Relaxed structures: BaZnCO3F2

The amount of B in BaZnCO3F2 was varied, by putting it in place of one C atom in cells of 48 and 32 atoms. In each cell the atoms and the lattice relaxed.

BaZnCO3F2 (P63/m), relaxed in HSE06:
{"group": "P6_3/m", "cell": {"a": 4.862, "c": 10.0}, "sites": [["Ba", "2b", 0, 0, 0], ["C", "2d", "1/3", "2/3", 0.75], ["F", "4f", "1/3", "2/3", 0.0484], ["O", "6h", 0.1038, 0.7236, 0.75], ["Zn", "2c", "1/3", "2/3", 0.25]]}

BaZnCO3F2 (P63/m), relaxed in r2SCAN+D3(BJ):
{"group": "P6_3/m", "cell": {"a": 4.839, "c": 9.738}, "sites": [["Ba", "2b", 0, 0, 0], ["C", "2d", "1/3", "2/3", 0.75], ["F", "4f", "1/3", "2/3", 0.0445], ["O", "6h", 0.1037, 0.727, 0.75], ["Zn", "2c", "1/3", "2/3", 0.25]]}

BaZnCO3F2 (P63/m), relaxed in HISS:
{"group": "P6_3/m", "cell": {"a": 4.84, "c": 9.873}, "sites": [["Ba", "2b", 0, 0, 0], ["C", "2d", "1/3", "2/3", 0.75], ["F", "4f", "1/3", "2/3", 0.0468], ["O", "6h", 0.1029, 0.7217, 0.75], ["Zn", "2c", "1/3", "2/3", 0.25]]}

B substituting for C in BaZnCO3F2 (P63/m), 16.7% B, spin-polarized, relaxed in HSE06:
{"group": "P-6", "cell": {"a": 8.45, "c": 9.965}, "sites": [["B", "1f", "2/3", "1/3", 0.5], ["Ba", "6l", 0.3343, 0.3342, 0.2503], ["C", "1b", 0, 0, 0.5], ["C", "1d", "1/3", "2/3", 0.5], ["C", "3j", 0.0001, 0.3334, 0], ["F", "2g", 0, 0, 0.2017], ["F", "2h", "1/3", "2/3", 0.2021], ["F", "2i", "2/3", "1/3", 0.2019], ["F", "6l", 0.3328, 0.0012, 0.2988], ["O", "3j", 0.058, 0.505, 0], ["O", "3j", 0.1138, 0.2756, 0], ["O", "3j", 0.3913, 0.1715, 0], ["O", "3k", 0.1713, 0.1146, 0.5], ["O", "3k", 0.2222, 0.7275, 0.5], ["O", "3k", 0.5459, 0.3932, 0.5], ["Zn", "1a", 0, 0, 0], ["Zn", "1c", "1/3", "2/3", 0], ["Zn", "1e", "2/3", "1/3", 0], ["Zn", "3k", 0.0002, 0.3326, 0.5]]}

B substituting for C in BaZnCO3F2 (P63/m), 16.7% B, spin-polarized, relaxed in PBEsol:
{"group": "P-6", "cell": {"a": 8.389, "c": 9.719}, "sites": [["B", "1e", "2/3", "1/3", 0], ["Ba", "6l", 0.0001, 0.3345, 0.2489], ["C", "1a", 0, 0, 0], ["C", "1c", "1/3", "2/3", 0], ["C", "3k", 0, 0.6668, 0.5], ["F", "2g", 0, 0, 0.2934], ["F", "2h", "1/3", "2/3", 0.2928], ["F", "2i", "2/3", "1/3", 0.2935], ["F", "6l", 0.333, 0.3301, 0.2058], ["O", "3j", 0.1734, 0.0558, 0], ["O", "3j", 0.2243, 0.4915, 0], ["O", "3j", 0.5414, 0.1497, 0], ["O", "3k", 0.0575, 0.5502, 0.5], ["O", "3k", 0.1166, 0.8405, 0.5], ["O", "3k", 0.3906, 0.2169, 0.5], ["Zn", "1b", 0, 0, 0.5], ["Zn", "1d", "1/3", "2/3", 0.5], ["Zn", "1f", "2/3", "1/3", 0.5], ["Zn", "3j", 0.3383, 0.331, 0]]}

B substituting for C in BaZnCO3F2 (P63/m), 16.7% B, spin-polarized, relaxed in r2SCAN:
{"group": "P-6", "cell": {"a": 8.428, "c": 9.778}, "sites": [["B", "1e", "2/3", "1/3", 0], ["Ba", "6l", 0.0003, 0.3343, 0.2494], ["C", "1a", 0, 0, 0], ["C", "1c", "1/3", "2/3", 0], ["C", "3k", 0, 0.6668, 0.5], ["F", "2g", 0, 0, 0.2953], ["F", "2h", "1/3", "2/3", 0.2949], ["F", "2i", "2/3", "1/3", 0.2954], ["F", "6l", 0.3326, 0.3307, 0.204], ["O", "3j", 0.1723, 0.056, 0], ["O", "3j", 0.2231, 0.4931, 0], ["O", "3j", 0.545, 0.151, 0], ["O", "3k", 0.0573, 0.5513, 0.5], ["O", "3k", 0.1155, 0.8393, 0.5], ["O", "3k", 0.3905, 0.2179, 0.5], ["Zn", "1b", 0, 0, 0.5], ["Zn", "1d", "1/3", "2/3", 0.5], ["Zn", "1f", "2/3", "1/3", 0.5], ["Zn", "3j", 0.3355, 0.3322, 0]]}

B substituting for C in BaZnCO3F2 (P63/m), 16.7% B, spin-polarized, relaxed in r2SCAN+D3(BJ):
{"group": "P-6", "cell": {"a": 8.404, "c": 9.702}, "sites": [["B", "1e", "2/3", "1/3", 0], ["Ba", "6l", 0.0004, 0.3344, 0.2494], ["C", "1a", 0, 0, 0], ["C", "1c", "1/3", "2/3", 0], ["C", "3k", 0.3332, 0.3332, 0.5], ["F", "2g", 0, 0, 0.2941], ["F", "2h", "1/3", "2/3", 0.2938], ["F", "2i", "2/3", "1/3", 0.2941], ["F", "6l", 0.3326, 0.3309, 0.2052], ["O", "3j", 0.1726, 0.0557, 0], ["O", "3j", 0.2224, 0.4929, 0], ["O", "3j", 0.5443, 0.1508, 0], ["O", "3k", 0.0568, 0.5506, 0.5], ["O", "3k", 0.1162, 0.8395, 0.5], ["O", "3k", 0.3901, 0.2173, 0.5], ["Zn", "1b", 0, 0, 0.5], ["Zn", "1d", "1/3", "2/3", 0.5], ["Zn", "1f", "2/3", "1/3", 0.5], ["Zn", "3j", 0.3356, 0.3323, 0]]}

B substituting for C in BaZnCO3F2 (P63/m), 16.7% B, spin-polarized, relaxed in HISS:
{"group": "P-6", "cell": {"a": 8.412, "c": 9.839}, "sites": [["B", "1e", "2/3", "1/3", 0], ["Ba", "6l", 0.0003, 0.3343, 0.2499], ["C", "1a", 0, 0, 0], ["C", "1c", "1/3", "2/3", 0], ["C", "3k", 0, 0.6666, 0.5], ["F", "2g", 0, 0, 0.2966], ["F", "2h", "1/3", "2/3", 0.2963], ["F", "2i", "2/3", "1/3", 0.2964], ["F", "6l", 0.3334, 0.332, 0.2028], ["O", "3j", 0.1713, 0.0575, 0], ["O", "3j", 0.2232, 0.4947, 0], ["O", "3j", 0.5454, 0.1529, 0], ["O", "3k", 0.0589, 0.5539, 0.5], ["O", "3k", 0.1127, 0.8381, 0.5], ["O", "3k", 0.3923, 0.2207, 0.5], ["Zn", "1b", 0, 0, 0.5], ["Zn", "1d", "1/3", "2/3", 0.5], ["Zn", "1f", "2/3", "1/3", 0.5], ["Zn", "3j", 0.3324, 0.3323, 0]]}

B substituting for C in BaZnCO3F2 (P63/m), 25% B, spin-polarized, relaxed in HSE06:
{"group": "P-6", "cell": {"a": 4.888, "c": 19.877}, "sites": [["B", "1e", "2/3", "1/3", 0], ["Ba", "2g", 0, 0, 0.1242], ["Ba", "2g", 0, 0, 0.3749], ["C", "1f", "2/3", "1/3", 0.5], ["C", "2h", "1/3", "2/3", 0.2498], ["F", "2h", "1/3", "2/3", 0.0998], ["F", "2h", "1/3", "2/3", 0.3989], ["F", "2i", "2/3", "1/3", 0.1486], ["F", "2i", "2/3", "1/3", 0.3508], ["O", "3j", 0.3669, 0.092, 0], ["O", "3k", 0.382, 0.104, 0.5], ["O", "6l", 0.1039, 0.7218, 0.2498], ["Zn", "1c", "1/3", "2/3", 0], ["Zn", "1d", "1/3", "2/3", 0.5], ["Zn", "2i", "2/3", "1/3", 0.2498]]}

B substituting for C in BaZnCO3F2 (P63/m), 25% B, spin-polarized, relaxed in PBEsol:
{"group": "P-6", "cell": {"a": 4.855, "c": 19.369}, "sites": [["B", "1e", "2/3", "1/3", 0], ["Ba", "2g", 0, 0, 0.1226], ["Ba", "2g", 0, 0, 0.3746], ["C", "1f", "2/3", "1/3", 0.5], ["C", "2h", "1/3", "2/3", 0.2496], ["F", "2h", "1/3", "2/3", 0.1021], ["F", "2h", "1/3", "2/3", 0.3965], ["F", "2i", "2/3", "1/3", 0.1459], ["F", "2i", "2/3", "1/3", 0.3528], ["O", "3j", 0.3636, 0.0841, 0], ["O", "3k", 0.377, 0.1024, 0.5], ["O", "6l", 0.1024, 0.7253, 0.2495], ["Zn", "1c", "1/3", "2/3", 0], ["Zn", "1d", "1/3", "2/3", 0.5], ["Zn", "2i", "2/3", "1/3", 0.2493]]}

B substituting for C in BaZnCO3F2 (P63/m), 25% B, spin-polarized, relaxed in r2SCAN:
{"group": "P-6", "cell": {"a": 4.875, "c": 19.495}, "sites": [["B", "1e", "2/3", "1/3", 0], ["Ba", "2g", 0, 0, 0.1238], ["Ba", "2g", 0, 0, 0.3749], ["C", "1f", "2/3", "1/3", 0.5], ["C", "2h", "1/3", "2/3", 0.2497], ["F", "2h", "1/3", "2/3", 0.1009], ["F", "2h", "1/3", "2/3", 0.3974], ["F", "2i", "2/3", "1/3", 0.147], ["F", "2i", "2/3", "1/3", 0.3521], ["O", "3j", 0.3663, 0.0863, 0], ["O", "3k", 0.3793, 0.1036, 0.5], ["O", "6l", 0.1036, 0.7243, 0.2496], ["Zn", "1c", "1/3", "2/3", 0], ["Zn", "1d", "1/3", "2/3", 0.5], ["Zn", "2i", "2/3", "1/3", 0.2497]]}

B substituting for C in BaZnCO3F2 (P63/m), 25% B, spin-polarized, relaxed in r2SCAN+D3(BJ):
{"group": "P-6", "cell": {"a": 4.862, "c": 19.358}, "sites": [["B", "1e", "2/3", "1/3", 0], ["Ba", "2g", 0, 0, 0.1238], ["Ba", "2g", 0, 0, 0.3748], ["C", "1f", "2/3", "1/3", 0.5], ["C", "2h", "1/3", "2/3", 0.2497], ["F", "2h", "1/3", "2/3", 0.1017], ["F", "2h", "1/3", "2/3", 0.3969], ["F", "2i", "2/3", "1/3", 0.1464], ["F", "2i", "2/3", "1/3", 0.3527], ["O", "3j", 0.3654, 0.0862, 0], ["O", "3k", 0.3783, 0.1039, 0.5], ["O", "6l", 0.1038, 0.7254, 0.2496], ["Zn", "1c", "1/3", "2/3", 0], ["Zn", "1d", "1/3", "2/3", 0.5], ["Zn", "2i", "2/3", "1/3", 0.2496]]}

B substituting for C in BaZnCO3F2 (P63/m), 25% B, spin-polarized, relaxed in HISS:
{"group": "P-6", "cell": {"a": 4.866, "c": 19.636}, "sites": [["B", "1e", "2/3", "1/3", 0], ["Ba", "2g", 0, 0, 0.1245], ["Ba", "2g", 0, 0, 0.375], ["C", "1f", "2/3", "1/3", 0.5], ["C", "2h", "1/3", "2/3", 0.25], ["F", "2h", "1/3", "2/3", 0.1006], ["F", "2h", "1/3", "2/3", 0.3982], ["F", "2i", "2/3", "1/3", 0.148], ["F", "2i", "2/3", "1/3", 0.3517], ["O", "3j", 0.367, 0.0922, 0], ["O", "3k", 0.383, 0.1031, 0.5], ["O", "6l", 0.103, 0.7199, 0.25], ["Zn", "1c", "1/3", "2/3", 0], ["Zn", "1d", "1/3", "2/3", 0.5], ["Zn", "2i", "2/3", "1/3", 0.2499]]}
